Relaxed structures: Ga4N3As

One point defect at a time was put into Ga4N3As: N vacancy (site 4 of 6); Ga vacancy (site 7 of 8); As vacancy (site 1 of 2). The perfect cell has 32 atoms. Its lattice was held, and the atoms relaxed.

Ga4N3As (Pm), relaxed in r2SCAN:
{"group": "Pm", "cell": {"a": 5.924, "b": 3.368, "c": 11.08, "beta": 90.52}, "sites": [["As", "1a", 0.6558, 0, 0.6691], ["As", "1b", 0.829, 0.5, 0.9442], ["Ga", "1a", 0.3058, 0, 0.7641], ["Ga", "1a", 0.324, 0, 0.2567], ["Ga", "1a", 0.6169, 0, 0.0253], ["Ga", "1a", 0.6733, 0, 0.4598], ["Ga", "1b", 0.1753, 0.5, 0.4948], ["Ga", "1b", 0.1922, 0.5, 0.0191], ["Ga", "1b", 0.8395, 0.5, 0.2441], ["Ga", "1b", 0.8805, 0.5, 0.7363], ["N", "1a", 0.3188, 0, 0.9502], ["N", "1a", 0.3277, 0, 0.4322], ["N", "1a", 0.6545, 0, 0.2024], ["N", "1b", 0.1746, 0.5, 0.196], ["N", "1b", 0.1841, 0.5, 0.6854], ["N", "1b", 0.848, 0.5, 0.4204]]}

Ga4N3As (Pm), relaxed in PBEsol:
{"group": "Pm", "cell": {"a": 5.934, "b": 3.349, "c": 11.094, "beta": 90.67}, "sites": [["As", "1a", 0.8282, 0, 0.9429], ["As", "1b", 0.6532, 0.5, 0.6688], ["Ga", "1a", 0.177, 0, 0.495], ["Ga", "1a", 0.1908, 0, 0.0196], ["Ga", "1a", 0.8399, 0, 0.2439], ["Ga", "1a", 0.8826, 0, 0.7354], ["Ga", "1b", 0.3049, 0.5, 0.7654], ["Ga", "1b", 0.324, 0.5, 0.257], ["Ga", "1b", 0.6145, 0.5, 0.026], ["Ga", "1b", 0.6745, 0.5, 0.4593], ["N", "1a", 0.1738, 0, 0.1961], ["N", "1a", 0.1858, 0, 0.685], ["N", "1a", 0.85, 0, 0.4205], ["N", "1b", 0.3171, 0.5, 0.9501], ["N", "1b", 0.3294, 0.5, 0.4324], ["N", "1b", 0.6541, 0.5, 0.2026]]}

A neutral N vacancy (site 4 of 6) in Ga4N3As (Pm), 32-atom cell, relaxed in r2SCAN:
31
Lattice="0 -6.736 0 5.9242 -3.368 0.0268 0.0502 3.368 11.0798" pbc="T T T"
Ga 4.795 -3.368 0.198
Ga 2.261 -5.024 0.269
Ga 2.261 -1.712 0.269
Ga 4.653 -6.736 0.553
N 2.07 -5.053 2.236
N 4.934 -3.368 2.16
N 2.07 -1.683 2.236
Ga 1.064 -3.368 2.72
Ga 0.972 0 2.687
Ga 4.038 -5.036 2.783
Ga 4.038 -1.7 2.783
N 0.933 0 4.644
N 0.956 -3.368 4.679
N 4.019 -5.063 4.757
N 4.019 -1.672 4.757
Ga 1.981 -5.072 5.099
Ga 1.981 -1.664 5.099
Ga 4.927 -6.736 5.489
Ga 4.931 -3.368 5.475
As 2.069 -5.089 7.434
As 2.069 -1.647 7.434
N 4.875 -6.736 7.596
N 4.856 -3.368 7.597
Ga 0.755 -3.368 8.129
Ga 0.702 0 8.248
Ga 4.152 -5.049 8.496
Ga 4.152 -1.687 8.496
As 1.076 -3.368 10.435
N 4.067 -5.07 10.542
N 4.067 -1.666 10.542
As 0.888 0 10.584

A neutral N vacancy (site 4 of 6) in Ga4N3As (Pm), 32-atom cell, relaxed in PBEsol:
31
Lattice="0 -6.697 0 5.9342 -3.3485 0.0348 0.0652 3.3485 11.0934" pbc="T T T"
Ga 4.818 -3.349 0.212
Ga 2.287 -4.989 0.284
Ga 2.287 -1.708 0.284
Ga 4.645 -6.697 0.595
N 2.078 -5.022 2.243
N 4.956 -3.349 2.169
N 2.078 -1.675 2.243
Ga 1.035 -3.349 2.719
Ga 0.979 0 2.686
Ga 4.052 -5.014 2.792
Ga 4.052 -1.683 2.792
N 0.957 -3.349 4.693
N 0.934 0 4.651
N 4.026 -5.034 4.767
N 4.026 -1.663 4.767
Ga 1.989 -5.041 5.095
Ga 1.989 -1.656 5.095
Ga 4.939 -6.697 5.5
Ga 4.94 -3.349 5.483
As 2.101 -5.074 7.44
As 2.101 -1.623 7.44
N 4.889 -6.697 7.605
N 4.857 -3.349 7.608
Ga 0.76 -3.349 8.12
Ga 0.688 0 8.263
Ga 4.178 -5.025 8.529
Ga 4.178 -1.672 8.529
As 1.102 -3.349 10.426
N 4.102 -5.044 10.561
N 4.102 -1.653 10.561
As 0.885 0 10.598

A neutral Ga vacancy (site 7 of 8) in Ga4N3As (Pm), 32-atom cell, relaxed in r2SCAN (doubtful: the result may have an error that comes from the set-up or the analysis):
31
Lattice="0 -6.736 0 5.9242 -3.368 0.0268 0.0502 3.368 11.0798" pbc="T T T"
Ga 2.157 -5.052 0.189
Ga 4.727 -6.716 0.278
Ga 4.727 -3.388 0.278
N 3.877 -8.42 0.383
Ga 2.019 -1.684 0.422
N 1.954 -5.052 2.166
N 4.889 -6.638 2.257
N 4.889 -3.466 2.257
N 1.844 -1.684 2.379
Ga 3.944 -1.684 2.582
Ga 0.869 -3.375 2.754
Ga 0.869 0.007 2.754
Ga 3.909 -5.052 2.872
N 3.937 -1.684 4.63
N 0.874 -3.406 4.726
N 0.874 0.038 4.726
N 3.829 -5.052 4.856
Ga 1.964 -1.684 5.032
Ga 1.859 -5.052 5.239
Ga 4.817 -6.778 5.372
Ga 4.817 -3.326 5.372
N 4.885 -6.743 7.387
N 4.885 -3.361 7.387
As 1.974 -1.684 7.391
Ga 0.861 -3.751 7.846
Ga 0.861 0.383 7.846
As 4.255 -5.052 8.209
Ga 4.08 -1.684 8.422
As 0.944 -3.391 10.258
As 0.944 0.023 10.258
N 3.998 -1.684 10.514

A neutral Ga vacancy (site 7 of 8) in Ga4N3As (Pm), 32-atom cell, relaxed in PBEsol (doubtful: the result may have an error that comes from the set-up or the analysis):
31
Lattice="0 -6.697 0 5.9342 -3.3485 0.0348 0.0652 3.3485 11.0934" pbc="T T T"
Ga 2.169 -5.023 0.202
Ga 4.739 -6.675 0.285
Ga 4.739 -3.371 0.285
N 3.876 -8.371 0.373
Ga 2.014 -1.674 0.415
N 1.96 -5.023 2.175
N 4.899 -6.603 2.264
N 4.899 -3.443 2.264
N 1.852 -1.674 2.377
Ga 3.946 -1.674 2.593
Ga 0.87 -3.357 2.761
Ga 0.87 0.008 2.761
Ga 3.912 -5.023 2.889
N 3.939 -1.674 4.64
N 0.869 -3.381 4.737
N 0.869 0.033 4.737
N 3.831 -5.023 4.876
Ga 1.964 -1.674 5.045
Ga 1.858 -5.023 5.271
Ga 4.822 -6.737 5.391
Ga 4.822 -3.308 5.391
N 4.909 -6.704 7.41
N 4.909 -3.341 7.41
As 2.01 -1.674 7.409
Ga 0.888 -3.739 7.827
Ga 0.888 0.391 7.827
As 4.312 -5.023 8.265
Ga 4.122 -1.674 8.449
As 0.951 -3.36 10.242
As 0.951 0.011 10.242
N 4.023 -1.674 10.535

A neutral As vacancy (site 1 of 2) in Ga4N3As (Pm), 32-atom cell, relaxed in r2SCAN:
31
Lattice="0 -6.736 0 5.9242 -3.368 0.0268 0.0502 3.368 11.0798" pbc="T T T"
Ga 2.251 -4.669 0.232
Ga 4.891 -3.368 0.159
Ga 2.251 -2.067 0.232
N 4.999 -6.736 2.046
N 2.074 -5.038 2.242
N 4.934 -3.368 2.151
N 2.074 -1.698 2.242
Ga 1.01 -3.368 2.726
Ga 1.003 0 2.65
Ga 4.039 -5.056 2.795
Ga 4.039 -1.68 2.795
N 0.915 0 4.63
N 0.944 -3.368 4.715
N 3.994 -5.066 4.792
N 3.994 -1.67 4.792
Ga 1.956 -5.085 5.115
Ga 1.956 -1.651 5.115
Ga 4.925 -6.736 5.505
Ga 4.916 -3.368 5.515
As 1.938 -5.306 7.526
As 1.938 -1.43 7.526
N 4.911 -6.736 7.586
N 4.8 -3.368 7.606
Ga 0.764 -3.368 8.225
Ga 4.106 -5.077 8.438
Ga 4.106 -1.659 8.438
Ga 0.422 0 8.876
N 4.109 -5.096 10.479
As 1.246 -3.368 10.542
N 4.109 -1.64 10.479
Ga 4.911 -3.368 11.086

A neutral As vacancy (site 1 of 2) in Ga4N3As (Pm), 32-atom cell, relaxed in PBEsol:
31
Lattice="0 -6.697 0 5.9342 -3.3485 0.0348 0.0652 3.3485 11.0934" pbc="T T T"
Ga 4.856 -6.697 0.035
Ga 2.25 -4.637 0.228
Ga 4.901 -3.349 0.164
Ga 2.25 -2.06 0.228
N 5.006 -6.697 2.061
N 2.079 -5.009 2.243
N 4.947 -3.349 2.156
N 2.079 -1.688 2.243
Ga 1.005 0 2.649
Ga 1.011 -3.349 2.729
Ga 4.045 -5.025 2.805
Ga 4.045 -1.672 2.805
N 0.914 0 4.634
N 0.943 -3.349 4.723
N 4.001 -5.034 4.803
N 4.001 -1.663 4.803
Ga 1.963 -5.054 5.118
Ga 1.963 -1.643 5.118
Ga 4.934 -6.697 5.52
Ga 4.931 -3.349 5.534
As 1.968 -5.303 7.534
As 1.968 -1.394 7.534
N 4.935 -6.697 7.595
N 4.835 -3.349 7.626
Ga 0.782 -3.349 8.218
Ga 4.137 -5.043 8.457
Ga 4.137 -1.654 8.457
Ga 0.441 0 8.936
N 4.128 -5.064 10.497
As 1.263 -3.349 10.543
N 4.128 -1.633 10.497
